Relaxed structures: In7P2Sb5

In In7P2Sb5, one In atom in 21 (site 4 of 7) was replaced by Zn, Cd or Pb. All runs used one cell of 42 atoms, in which the atoms and the lattice relaxed.

In7P2Sb5 (Cm), relaxed in r2SCAN+SOC:
{"group": "Cm", "cell": {"a": 7.799, "b": 4.502, "c": 25.954, "beta": 95.75}, "sites": [["In", "2a", 0.0001, 0, 0.0001], ["In", "2a", 0.0749, 0.5, 0.7246], ["In", "2a", 0.1419, 0, 0.4256], ["In", "2a", 0.2088, 0.5, 0.1263], ["In", "2a", 0.2914, 0, 0.8739], ["In", "2a", 0.3584, 0.5, 0.5751], ["In", "2a", 0.4253, 0, 0.2762], ["P", "2a", 0.0332, 0, 0.0996], ["P", "2a", 0.3243, 0, 0.9728], ["Sb", "2a", 0.1113, 0.5, 0.8336], ["Sb", "2a", 0.1783, 0, 0.5351], ["Sb", "2a", 0.2455, 0.5, 0.2367], ["Sb", "2a", 0.3948, 0.5, 0.6845], ["Sb", "2a", 0.4619, 0, 0.3858]]}

Zn substituting for In (site 4 of 7) in In7P2Sb5 (Cm), 1 in 21, relaxed in r2SCAN:
42
Lattice="-0.0031 -7.7478 0.0011 -6.7158 -3.8766 0.0018 -2.2336 -1.2886 -25.7926" pbc="T T T"
P -4.475 -7.746 -25.097
P -6.711 -3.874 -25.097
P -2.236 -3.872 -25.094
In -4.473 -7.745 -22.545
In -6.709 -3.873 -22.545
In -2.234 -3.871 -22.541
Sb -4.478 -10.328 -21.473
Sb -6.711 -6.456 -21.473
Sb -2.236 -6.457 -21.474
In -4.478 -10.328 -18.656
In -6.711 -6.455 -18.656
In -2.236 -6.456 -18.657
Sb -6.718 -9.037 -17.593
Sb -4.471 -5.163 -17.594
Sb -2.235 -1.294 -17.595
In -6.753 -9.016 -14.758
In -4.435 -5.142 -14.759
In -2.235 -1.335 -14.76
Sb -4.477 -7.748 -13.753
Sb -6.713 -3.875 -13.753
Sb -2.237 -3.873 -13.61
Zn -2.237 -3.873 -10.963
In -4.477 -7.747 -10.906
In -6.713 -3.875 -10.907
Sb -6.84 -6.53 -10.021
Sb -2.239 -6.312 -10.022
Sb -4.35 -2.655 -10.022
In -6.717 -6.459 -7.22
In -2.239 -6.454 -7.221
In -4.474 -2.584 -7.221
Sb -6.717 -9.043 -6.147
Sb -2.242 -9.038 -6.147
Sb -4.481 -5.169 -6.148
In -6.715 -9.043 -3.316
In -2.242 -9.037 -3.317
In -4.481 -5.168 -3.317
P -4.48 -7.75 -2.59
P -6.716 -3.877 -2.59
P -2.24 -3.875 -2.598
In -4.48 -7.749 -0.027
In -6.716 -3.877 -0.027
In -2.239 -3.875 -0.032

Zn substituting for In (site 4 of 7) in In7P2Sb5 (Cm), 1 in 21, relaxed in PBEsol:
42
Lattice="-0.0032 -7.6913 0.0012 -6.6687 -3.8484 0.0013 -2.2204 -1.2788 -25.7436" pbc="T T T"
P -4.446 -7.689 -25.059
P -6.666 -3.845 -25.06
P -2.222 -3.844 -25.056
In -4.445 -7.688 -22.522
In -6.664 -3.845 -22.522
In -2.221 -3.843 -22.517
Sb -4.449 -10.253 -21.433
Sb -6.667 -6.409 -21.433
Sb -2.223 -6.41 -21.434
In -4.449 -10.252 -18.629
In -6.665 -6.408 -18.629
In -2.222 -6.41 -18.63
Sb -6.673 -8.972 -17.56
Sb -4.441 -5.125 -17.561
Sb -2.221 -1.285 -17.561
In -6.707 -8.951 -14.739
In -4.406 -5.104 -14.74
In -2.22 -1.324 -14.741
Sb -4.447 -7.692 -13.716
Sb -6.668 -3.847 -13.717
Sb -2.223 -3.845 -13.577
Zn -2.222 -3.843 -10.953
In -4.446 -7.69 -10.882
In -6.666 -3.845 -10.883
Sb -6.801 -6.486 -10.004
Sb -2.224 -6.256 -10.004
Sb -4.312 -2.639 -10.005
In -6.671 -6.411 -7.214
In -2.224 -6.406 -7.214
In -4.444 -2.564 -7.215
Sb -6.67 -8.978 -6.117
Sb -2.228 -8.972 -6.117
Sb -4.451 -5.131 -6.118
In -6.668 -8.977 -3.291
In -2.226 -8.97 -3.291
In -4.45 -5.131 -3.292
P -4.449 -7.693 -2.577
P -6.67 -3.849 -2.578
P -2.225 -3.847 -2.586
In -4.448 -7.693 -0.025
In -6.668 -3.849 -0.026
In -2.223 -3.846 -0.032

Zn substituting for In (site 4 of 7) in In7P2Sb5 (Cm), 1 in 21, relaxed in HSE06:
42
Lattice="0.0018 -7.7467 -0.0003 -6.7066 -3.8718 -0.0009 -2.2383 -1.2917 -25.7255" pbc="T T T"
P -4.472 -7.746 -25.018
P -6.709 -3.873 -25.018
P -2.238 -3.874 -25.016
In -4.473 -7.747 -22.461
In -6.71 -3.874 -22.461
In -2.239 -3.875 -22.459
Sb -4.472 -10.328 -21.422
Sb -6.708 -6.455 -21.422
Sb -2.236 -6.457 -21.421
In -6.711 -6.457 -18.607
In -2.237 -6.454 -18.607
In -4.472 -2.583 -18.607
Sb -6.707 -9.037 -17.564
Sb -4.473 -5.165 -17.564
Sb -2.237 -1.291 -17.563
In -6.743 -9.016 -14.741
In -4.436 -5.143 -14.742
In -2.237 -1.333 -14.74
Sb -4.471 -7.746 -13.725
Sb -6.708 -3.872 -13.725
Sb -2.237 -3.874 -13.602
Zn -2.236 -3.873 -10.957
In -4.471 -7.745 -10.894
In -6.707 -3.872 -10.894
Sb -6.823 -6.521 -9.99
Sb -2.234 -6.321 -9.989
Sb -4.356 -2.648 -9.989
In -6.708 -6.455 -7.192
In -2.235 -6.454 -7.192
In -4.471 -2.582 -7.192
Sb -6.705 -9.037 -6.139
Sb -2.234 -9.036 -6.138
Sb -4.473 -5.165 -6.139
In -6.703 -9.037 -3.32
In -2.234 -9.034 -3.319
In -4.473 -5.165 -3.32
P -4.47 -7.745 -2.583
P -6.707 -3.872 -2.583
P -2.235 -3.873 -2.588
In -4.47 -7.746 -0.02
In -6.707 -3.872 -0.02
In -2.235 -3.873 -0.023

Cd substituting for In (site 4 of 7) in In7P2Sb5 (Cm), 1 in 21, relaxed in r2SCAN:
42
Lattice="-0.0015 -7.7776 0.0024 -6.7382 -3.8901 0.0049 -2.2318 -1.2887 -25.8697" pbc="T T T"
P -4.479 -7.771 -25.164
P -6.725 -3.882 -25.164
P -2.233 -3.881 -25.172
In -4.48 -7.771 -22.61
In -6.725 -3.882 -22.61
In -2.233 -3.881 -22.62
Sb -6.727 -6.476 -21.555
Sb -2.234 -6.472 -21.558
Sb -4.477 -2.587 -21.558
In -6.731 -6.478 -18.739
In -2.234 -6.467 -18.742
In -4.473 -2.589 -18.742
Sb -6.718 -9.071 -17.686
Sb -2.234 -9.057 -17.688
Sb -4.487 -5.182 -17.687
In -6.734 -9.063 -14.852
In -4.473 -5.174 -14.852
In -2.233 -1.299 -14.856
Sb -6.727 -11.66 -13.799
Sb -4.48 -7.771 -13.801
Sb -2.233 -3.882 -13.832
Cd -2.242 -3.887 -11.047
In -6.735 -11.664 -10.942
In -4.488 -7.776 -10.944
Sb -6.765 -6.498 -9.976
Sb -2.241 -6.44 -9.977
Sb -4.452 -2.61 -9.978
In -4.509 -10.365 -7.172
In -6.728 -6.477 -7.172
In -2.249 -6.499 -7.175
Sb -6.75 -9.071 -6.124
Sb -4.485 -5.182 -6.127
Sb -2.248 -1.309 -6.128
In -6.742 -9.076 -3.293
In -4.494 -5.187 -3.296
In -2.248 -1.299 -3.297
P -4.495 -7.78 -2.579
P -6.74 -3.891 -2.579
P -2.249 -3.891 -2.577
In -4.493 -7.779 -0.014
In -6.739 -3.89 -0.014
In -2.248 -3.89 -0.014

Cd substituting for In (site 4 of 7) in In7P2Sb5 (Cm), 1 in 21, relaxed in PBEsol:
42
Lattice="0.0011 -7.727 0.0039 -6.692 -3.8626 0.0076 -2.209 -1.2746 -25.7853" pbc="T T T"
P -4.438 -7.714 -25.092
P -6.67 -3.849 -25.092
P -2.208 -3.85 -25.102
In -4.443 -7.716 -22.55
In -6.675 -3.852 -22.55
In -2.212 -3.852 -22.562
Sb -6.674 -6.428 -21.484
Sb -2.211 -6.425 -21.489
Sb -4.44 -2.566 -21.489
In -6.682 -6.433 -18.682
In -2.215 -6.422 -18.687
In -4.439 -2.571 -18.687
Sb -6.665 -9.01 -17.625
Sb -2.212 -8.995 -17.629
Sb -4.452 -5.146 -17.625
In -6.683 -9.002 -14.807
In -4.44 -5.139 -14.805
In -2.216 -1.286 -14.814
Sb -2.211 -3.853 -13.778
Sb -4.444 -7.718 -13.748
Sb -6.676 -3.853 -13.748
Cd -2.221 -3.857 -11.019
In -6.685 -11.583 -10.903
In -4.453 -7.723 -10.907
Sb -6.72 -6.454 -9.94
Sb -2.219 -6.381 -9.944
Sb -4.406 -2.594 -9.944
In -2.229 -6.456 -7.153
In -4.476 -10.29 -7.149
In -6.676 -6.428 -7.147
Sb -6.701 -9.005 -6.086
Sb -4.446 -5.141 -6.091
Sb -2.229 -1.3 -6.093
In -6.693 -9.013 -3.259
In -4.462 -5.15 -3.264
In -2.231 -1.288 -3.267
P -4.461 -7.726 -2.562
P -6.693 -3.862 -2.562
P -2.231 -3.863 -2.562
In -4.46 -7.727 -0.008
In -6.692 -3.862 -0.008
In -2.231 -3.864 -0.009

Pb substituting for In (site 4 of 7) in In7P2Sb5 (Cm), 1 in 21, relaxed in r2SCAN:
42
Lattice="0.0012 -7.8321 0.0011 -6.781 -3.915 0.0021 -2.2541 -1.3014 -25.8542" pbc="T T T"
In -6.773 -9.133 -25.832
In -4.514 -5.217 -25.829
In -2.254 -1.301 -25.834
P -6.774 -11.742 -25.15
P -4.513 -7.829 -25.151
P -2.252 -3.911 -25.158
In -4.512 -7.827 -22.596
In -6.774 -3.91 -22.596
In -2.251 -3.911 -22.603
Sb -6.773 -6.521 -21.576
Sb -2.251 -6.519 -21.578
Sb -4.51 -2.606 -21.578
In -6.776 -6.523 -18.762
In -2.252 -6.516 -18.764
In -4.508 -2.608 -18.764
Sb -6.766 -9.134 -17.741
Sb -2.25 -9.126 -17.742
Sb -4.516 -5.218 -17.739
In -6.753 -9.145 -14.922
In -2.253 -9.109 -14.923
In -4.532 -5.227 -14.92
Sb -2.251 -3.91 -13.956
Sb -4.514 -7.828 -13.867
Sb -6.775 -3.912 -13.867
In -4.52 -7.831 -11.046
In -6.781 -3.915 -11.046
Pb -2.261 -3.916 -10.999
Sb -4.605 -10.391 -9.918
Sb -2.258 -6.626 -9.919
Sb -6.695 -6.476 -9.919
In -4.531 -10.44 -7.07
In -6.778 -6.524 -7.071
In -2.264 -6.537 -7.071
Sb -6.791 -9.134 -6.075
Sb -4.517 -5.219 -6.077
Sb -2.264 -1.316 -6.077
In -6.785 -9.137 -3.208
In -4.522 -5.222 -3.209
In -2.263 -1.309 -3.21
P -4.522 -7.833 -2.562
P -6.783 -3.916 -2.562
P -2.263 -3.918 -2.557

Pb substituting for In (site 4 of 7) in In7P2Sb5 (Cm), 1 in 21, relaxed in PBEsol:
42
Lattice="0.0024 -7.7862 0.0015 -6.7395 -3.891 0.003 -2.2379 -1.2921 -25.7115" pbc="T T T"
In -6.729 -9.078 -25.688
In -4.485 -5.185 -25.685
In -2.239 -1.292 -25.691
P -6.73 -11.671 -25.019
P -4.483 -7.781 -25.02
P -2.235 -3.886 -25.027
In -4.483 -7.781 -22.476
In -6.732 -3.886 -22.476
In -2.237 -3.887 -22.484
Sb -6.73 -6.482 -21.459
Sb -2.236 -6.481 -21.461
Sb -4.482 -2.59 -21.461
In -6.734 -6.484 -18.661
In -2.238 -6.479 -18.663
In -4.482 -2.592 -18.663
Sb -6.725 -9.079 -17.642
Sb -2.235 -9.074 -17.644
Sb -4.487 -5.187 -17.64
In -6.713 -9.088 -14.84
In -2.237 -9.058 -14.841
In -4.5 -5.194 -14.837
Sb -2.234 -3.886 -13.866
Sb -4.483 -7.781 -13.792
Sb -6.732 -3.886 -13.792
In -4.488 -7.783 -10.989
In -6.736 -3.889 -10.989
Pb -2.243 -3.891 -10.928
Sb -4.575 -10.326 -9.857
Sb -2.24 -6.588 -9.858
Sb -6.647 -6.433 -9.858
In -4.5 -10.377 -7.029
In -6.735 -6.484 -7.03
In -2.247 -6.497 -7.03
Sb -6.747 -9.078 -6.034
Sb -4.487 -5.186 -6.036
Sb -2.248 -1.306 -6.037
In -6.743 -9.082 -3.184
In -4.494 -5.19 -3.186
In -2.249 -1.301 -3.187
P -4.493 -7.786 -2.55
P -6.741 -3.892 -2.55
P -2.249 -3.894 -2.545

Pb substituting for In (site 4 of 7) in In7P2Sb5 (Cm), 1 in 21, relaxed in r2SCAN+SOC:
42
Lattice="0.0015 -7.8286 0.001 -6.7775 -3.913 0.0021 -2.2532 -1.3009 -25.8505" pbc="T T T"
In -6.77 -9.129 -25.829
In -4.512 -5.215 -25.826
In -2.253 -1.3 -25.831
P -2.251 -3.909 -25.155
P -6.771 -11.737 -25.148
P -4.511 -7.825 -25.149
In -4.511 -7.825 -22.594
In -6.771 -3.909 -22.594
In -2.251 -3.91 -22.601
Sb -6.771 -6.519 -21.573
Sb -2.251 -6.517 -21.575
Sb -4.509 -2.606 -21.575
In -6.774 -6.521 -18.761
In -2.252 -6.515 -18.762
In -4.507 -2.608 -18.762
Sb -6.764 -9.13 -17.738
Sb -2.25 -9.123 -17.739
Sb -4.515 -5.217 -17.736
In -6.751 -9.14 -14.919
In -2.252 -9.106 -14.92
In -4.53 -5.225 -14.917
Sb -2.25 -3.909 -13.951
Sb -4.511 -7.824 -13.864
Sb -6.772 -3.91 -13.864
In -4.516 -7.827 -11.044
In -6.776 -3.912 -11.044
Pb -2.258 -3.914 -10.997
Sb -4.598 -10.387 -9.916
Sb -2.256 -6.619 -9.917
Sb -6.693 -6.474 -9.918
In -4.527 -10.435 -7.07
In -6.773 -6.52 -7.071
In -2.261 -6.533 -7.071
Sb -6.786 -9.129 -6.074
Sb -4.513 -5.215 -6.076
Sb -2.261 -1.314 -6.076
In -6.781 -9.132 -3.208
In -4.519 -5.219 -3.209
In -2.262 -1.308 -3.21
P -4.519 -7.829 -2.562
P -6.779 -3.914 -2.562
P -2.262 -3.915 -2.557
